Relaxed structures: In3Al2Sb5

Films of In3Al2Sb5 with (100) faces were cut to different thicknesses. Each has the bulk's composition, and bare surfaces. Indices refer to the conventional cell of the ordered crystal (I-4m2). On the cubic axes of the simpler crystal in which Al and In aren't told apart, (100) is of the type {110}. The in-plane lattice was held at the bulk's, and all atoms relaxed.

In3Al2Sb5 (I-4m2), relaxed in HSE06:
{"group": "I-4m2", "cell": {"a": 4.521, "c": 31.963}, "sites": [["Al", "4e", 0, 0, 0.2034], ["In", "2a", 0, 0, 0], ["In", "4e", 0, 0, 0.3953], ["Sb", "2d", 0, 0.5, 0.75], ["Sb", "4f", 0, 0.5, 0.1574], ["Sb", "4f", 0, 0.5, 0.5523]]}

In3Al2Sb5 (I-4m2), relaxed in r2SCAN+D3(BJ):
{"group": "I-4m2", "cell": {"a": 4.503, "c": 31.842}, "sites": [["Al", "4e", 0, 0, 0.2034], ["In", "2a", 0, 0, 0], ["In", "4e", 0, 0, 0.3953], ["Sb", "2d", 0, 0.5, 0.75], ["Sb", "4f", 0, 0.5, 0.1575], ["Sb", "4f", 0, 0.5, 0.5524]]}

The (100) surface of In3Al2Sb5 (I-4m2), 4.5 Å film, relaxed in HSE06:
20
Lattice="4.5207 0 0 0 31.9623 0 0 0 15.2547" pbc="T T F"
Sb 0 30.206 5.969
Sb 0 4.749 6.16
Sb 0 17.394 6.167
Sb 0 23.574 6.182
Sb 0 10.755 6.533
In 2.26 28.962 7.062
In 2.26 3.567 7.325
Al 2.26 22.635 7.304
In 2.26 16.253 7.378
Al 2.26 9.708 7.547
Al 0 25.689 7.708
In 0 0.272 7.876
In 0 19.548 7.93
Al 0 6.654 7.951
In 0 12.981 8.192
Sb 2.26 26.736 8.721
Sb 2.26 1.413 9.088
Sb 2.26 7.593 9.073
Sb 2.26 20.731 9.094
Sb 2.26 14.224 9.286

The (100) surface of In3Al2Sb5 (I-4m2), 4.5 Å film, relaxed in PBEsol:
20
Lattice="4.5093 0 0 0 31.7946 0 0 0 15.2547" pbc="T T F"
Sb 0 23.388 5.917
Sb 0 5.019 6.066
Sb 0 29.863 6.239
Sb 0 17.499 6.351
Sb 0 10.368 6.464
In 2.255 3.799 7.198
Al 2.255 22.621 7.198
In 2.255 28.64 7.339
In 2.255 16.258 7.438
Al 2.255 9.467 7.633
Al 0 25.364 7.622
In 0 0.361 7.817
In 0 12.743 7.916
Al 0 6.724 8.057
In 0 19.697 8.057
Sb 2.255 26.265 8.791
Sb 2.255 1.601 8.904
Sb 2.255 13.965 9.016
Sb 2.255 20.916 9.189
Sb 2.255 7.491 9.338

The (100) surface of In3Al2Sb5 (I-4m2), 4.5 Å film, relaxed in r2SCAN:
20
Lattice="4.5264 0 0 0 32.0094 0 0 0 15.2547" pbc="T T F"
Sb 0 30.298 5.949
Sb 0 17.407 6.123
Sb 0 4.701 6.156
Sb 0 23.583 6.232
Sb 0 10.802 6.577
In 2.263 29.053 7.042
In 2.263 3.539 7.342
Al 2.263 22.634 7.334
In 2.263 16.29 7.36
Al 2.263 9.742 7.566
Al 0 25.747 7.689
In 0 0.285 7.894
Al 0 6.63 7.921
In 0 19.544 7.913
In 0 13.048 8.213
Sb 2.263 26.807 8.677
Sb 2.263 7.578 9.023
Sb 2.263 1.403 9.131
Sb 2.263 20.705 9.099
Sb 2.263 14.294 9.305

The (100) surface of In3Al2Sb5 (I-4m2), 4.5 Å film, relaxed in r2SCAN+D3(BJ):
20
Lattice="4.5035 0 0 0 31.8422 0 0 0 15.2547" pbc="T T F"
Sb 0 30.097 5.97
Sb 0 4.728 6.128
Sb 0 17.342 6.153
Sb 0 23.471 6.192
Sb 0 10.711 6.518
In 2.252 28.864 7.086
In 2.252 3.552 7.312
Al 2.252 22.533 7.316
In 2.252 16.206 7.38
Al 2.252 9.667 7.539
Al 0 25.588 7.715
In 0 0.285 7.875
Al 0 6.612 7.939
In 0 19.473 7.943
In 0 12.943 8.169
Sb 2.252 26.632 8.737
Sb 2.252 1.421 9.102
Sb 2.252 7.55 9.063
Sb 2.252 20.65 9.127
Sb 2.252 14.176 9.285

The (100) surface of In3Al2Sb5 (I-4m2), 6.8 Å film, relaxed in HSE06:
30
Lattice="4.5207 0 0 0 31.9623 0 0 0 17.5095" pbc="T T F"
Sb 0 10.995 6.212
Sb 0 17.684 6.166
Sb 0 30.35 6.168
Sb 0 5.082 6.296
Sb 0 23.978 6.336
In 2.26 16.207 6.894
In 2.26 28.876 6.897
In 2.26 3.577 6.952
Al 2.26 9.755 6.97
Al 2.26 22.708 7.026
Sb 2.26 1.396 8.755
Al 0 6.226 8.755
Sb 2.26 7.773 8.755
In 0 12.337 8.755
Sb 2.26 14.078 8.755
In 0 18.936 8.755
Sb 2.26 20.685 8.755
Al 0 25.201 8.755
Sb 2.26 26.737 8.755
In 0 31.611 8.755
Al 2.26 9.755 10.54
Al 2.26 22.708 10.484
In 2.26 3.577 10.558
In 2.26 16.207 10.616
In 2.26 28.876 10.613
Sb 0 5.082 11.213
Sb 0 23.978 11.173
Sb 0 10.995 11.298
Sb 0 17.684 11.344
Sb 0 30.35 11.342

The (100) surface of In3Al2Sb5 (I-4m2), 6.8 Å film, relaxed in PBEsol:
30
Lattice="4.5093 0 0 0 31.7946 0 0 0 17.5095" pbc="T T F"
Sb 0 10.95 6.209
Sb 0 17.602 6.167
Sb 0 30.2 6.168
Sb 0 5.06 6.289
Sb 0 23.864 6.325
In 2.255 16.135 6.921
In 2.255 28.735 6.925
In 2.255 3.567 6.979
Al 2.255 9.718 6.995
Al 2.255 22.605 7.052
Sb 2.255 1.371 8.755
Al 0 6.161 8.755
Sb 2.255 7.713 8.755
In 0 12.248 8.755
Sb 2.255 13.991 8.755
In 0 18.808 8.755
Sb 2.255 20.559 8.755
Al 0 25.041 8.755
Sb 2.255 26.582 8.755
In 0 31.417 8.755
In 2.255 3.567 10.531
Al 2.255 9.718 10.514
Al 2.255 22.605 10.457
In 2.255 16.135 10.588
In 2.255 28.735 10.585
Sb 0 5.06 11.22
Sb 0 23.864 11.184
Sb 0 10.95 11.301
Sb 0 17.602 11.343
Sb 0 30.2 11.341

The (100) surface of In3Al2Sb5 (I-4m2), 6.8 Å film, relaxed in r2SCAN:
30
Lattice="4.5264 0 0 0 32.0094 0 0 0 17.5095" pbc="T T F"
Sb 0 11.009 6.205
Sb 0 17.713 6.161
Sb 0 30.396 6.162
Sb 0 5.094 6.293
Sb 0 24.009 6.331
In 2.263 16.236 6.895
In 2.263 28.921 6.897
In 2.263 3.588 6.955
Al 2.263 9.769 6.961
Al 2.263 22.736 7.016
Sb 2.263 1.395 8.755
Al 0 6.239 8.755
Sb 2.263 7.791 8.755
In 0 12.349 8.755
Sb 2.263 14.098 8.755
In 0 18.958 8.755
Sb 2.263 20.716 8.755
Al 0 25.235 8.755
Sb 2.263 26.775 8.755
In 0 31.65 8.755
Al 2.263 9.769 10.549
Al 2.263 22.736 10.493
In 2.263 3.588 10.555
In 2.263 16.236 10.615
In 2.263 28.921 10.613
Sb 0 5.094 11.216
Sb 0 24.009 11.178
Sb 0 11.009 11.305
Sb 0 17.713 11.348
Sb 0 30.396 11.347

The (100) surface of In3Al2Sb5 (I-4m2), 6.8 Å film, relaxed in r2SCAN+D3(BJ):
30
Lattice="4.5035 0 0 0 31.8422 0 0 0 17.5095" pbc="T T F"
Sb 0 10.958 6.198
Sb 0 17.627 6.158
Sb 0 30.245 6.158
Sb 0 5.078 6.291
Sb 0 23.889 6.326
In 2.252 16.146 6.893
In 2.252 28.765 6.895
In 2.252 3.567 6.953
Al 2.252 9.716 6.955
Al 2.252 22.615 7.015
Sb 2.252 1.387 8.755
Al 0 6.204 8.755
Sb 2.252 7.754 8.755
In 0 12.272 8.755
Sb 2.252 14.021 8.755
In 0 18.85 8.755
Sb 2.252 20.607 8.755
Al 0 25.096 8.755
Sb 2.252 26.633 8.755
In 0 31.476 8.755
Al 2.252 22.615 10.495
In 2.252 3.567 10.557
Al 2.252 9.716 10.554
In 2.252 16.146 10.616
In 2.252 28.765 10.615
Sb 0 5.078 11.219
Sb 0 23.889 11.183
Sb 0 10.958 11.311
Sb 0 17.627 11.352
Sb 0 30.245 11.351

The (100) surface of In3Al2Sb5 (I-4m2), 9.0 Å film, relaxed in HSE06:
40
Lattice="4.5207 0 0 0 31.9623 0 0 0 19.7642" pbc="T T F"
Sb 0 17.686 6.139
Sb 0 30.314 6.052
Sb 0 10.964 6.198
Sb 0 5.123 6.266
Sb 0 23.956 6.321
In 2.26 16.298 7.04
In 2.26 28.934 6.961
In 2.26 3.693 7.081
Al 2.26 9.804 7.088
Al 2.26 22.773 7.158
In 0 31.748 8.504
Al 0 6.345 8.646
In 0 12.477 8.609
In 0 19.085 8.611
Al 0 25.322 8.624
Sb 2.26 1.473 8.782
Sb 2.26 26.814 8.791
Sb 2.26 7.847 8.876
Sb 2.26 14.168 8.86
Sb 2.26 20.78 8.892
Sb 0 4.799 10.872
Sb 0 23.828 10.888
Sb 0 30.149 10.904
Sb 0 10.833 10.973
Sb 0 17.455 10.982
Al 2.26 9.34 11.14
Al 2.26 22.326 11.119
In 2.26 3.104 11.153
In 2.26 28.458 11.156
In 2.26 15.767 11.26
Al 0 6.792 12.606
In 0 0.317 12.724
In 0 19.674 12.684
Al 0 25.785 12.676
In 0 12.953 12.803
Sb 2.26 7.975 13.443
Sb 2.26 21.104 13.498
Sb 2.26 1.705 13.626
Sb 2.26 26.945 13.566
Sb 2.26 14.333 13.712

The (100) surface of In3Al2Sb5 (I-4m2), 9.0 Å film, relaxed in PBEsol:
40
Lattice="4.5093 0 0 0 31.7946 0 0 0 19.7642" pbc="T T F"
Sb 0 17.605 6.139
Sb 0 30.155 6.068
Sb 0 10.912 6.184
Sb 0 5.087 6.261
Sb 0 23.844 6.316
In 2.255 28.795 7.008
In 2.255 3.68 7.121
Al 2.255 9.77 7.107
In 2.255 16.233 7.068
Al 2.255 22.68 7.193
In 0 31.566 8.519
Al 0 6.298 8.638
In 0 12.401 8.597
In 0 18.978 8.611
Al 0 25.178 8.63
Sb 2.255 1.452 8.802
Sb 2.255 26.664 8.815
Sb 2.255 7.795 8.876
Sb 2.255 14.085 8.857
Sb 2.255 20.664 8.901
Sb 0 4.767 10.863
Sb 0 10.767 10.95
Sb 0 23.692 10.888
Sb 0 29.982 10.907
Sb 0 17.35 10.962
Al 2.255 9.28 11.134
Al 2.255 22.195 11.126
In 2.255 3.081 11.153
In 2.255 15.669 11.245
In 2.255 28.298 11.167
Al 0 6.782 12.571
In 0 19.578 12.643
In 0 0.336 12.696
Al 0 25.667 12.657
In 0 12.898 12.756
Sb 2.255 7.947 13.449
Sb 2.255 20.984 13.503
Sb 2.255 1.707 13.625
Sb 2.255 26.81 13.58
Sb 2.255 14.258 13.697

The (100) surface of In3Al2Sb5 (I-4m2), 9.0 Å film, relaxed in r2SCAN:
40
Lattice="4.5264 0 0 0 32.0094 0 0 0 19.7642" pbc="T T F"
Sb 0 30.362 6.049
Sb 0 17.722 6.136
Sb 0 10.978 6.186
Sb 0 5.131 6.266
Sb 0 23.991 6.322
In 2.263 16.332 7.038
In 2.263 28.982 6.962
In 2.263 3.698 7.08
Al 2.263 9.816 7.069
Al 2.263 22.799 7.144
In 0 31.785 8.511
Al 0 6.357 8.647
In 0 12.489 8.603
In 0 19.111 8.617
Al 0 25.359 8.629
Sb 2.263 1.47 8.778
Sb 2.263 14.186 8.847
Sb 2.263 26.853 8.788
Sb 2.263 7.863 8.864
Sb 2.263 20.813 8.886
Sb 0 4.808 10.878
Sb 0 23.868 10.9
Sb 0 30.191 10.918
Sb 0 10.849 10.976
Sb 0 17.474 10.987
In 2.263 3.106 11.147
Al 2.263 9.354 11.136
Al 2.263 22.361 11.117
In 2.263 28.494 11.161
In 2.263 15.78 11.253
Al 0 6.795 12.62
In 0 0.327 12.727
In 0 19.703 12.684
Al 0 25.821 12.696
In 0 12.977 12.802
Sb 2.263 7.986 13.443
Sb 2.263 21.136 13.498
Sb 2.263 1.718 13.629
Sb 2.263 26.983 13.579
Sb 2.263 14.357 13.715

The (100) surface of In3Al2Sb5 (I-4m2), 9.0 Å film, relaxed in r2SCAN+D3(BJ):
40
Lattice="4.5035 0 0 0 31.8422 0 0 0 19.7642" pbc="T T F"
Sb 0 30.209 6.038
Sb 0 17.632 6.136
Sb 0 10.924 6.186
Sb 0 5.119 6.263
Sb 0 23.863 6.31
In 2.252 16.243 7.049
In 2.252 28.829 6.96
In 2.252 3.684 7.084
Al 2.252 9.765 7.077
Al 2.252 22.677 7.145
In 0 31.616 8.501
Al 0 6.325 8.646
In 0 12.417 8.608
In 0 19.006 8.617
Al 0 25.222 8.617
Sb 2.252 1.464 8.781
Sb 2.252 26.712 8.787
Sb 2.252 7.825 8.878
Sb 2.252 14.11 8.862
Sb 2.252 20.705 8.894
Sb 0 4.783 10.87
Sb 0 23.746 10.886
Sb 0 30.031 10.902
Sb 0 10.79 10.977
Sb 0 17.385 10.984
In 2.252 3.085 11.147
Al 2.252 9.301 11.147
Al 2.252 22.246 11.118
In 2.252 28.338 11.156
In 2.252 15.695 11.263
Al 0 6.755 12.62
In 0 0.321 12.715
In 0 19.605 12.68
Al 0 25.686 12.687
In 0 12.908 12.804
Sb 2.252 7.942 13.454
Sb 2.252 21.04 13.502
Sb 2.252 1.71 13.629
Sb 2.252 26.845 13.578
Sb 2.252 14.288 13.726
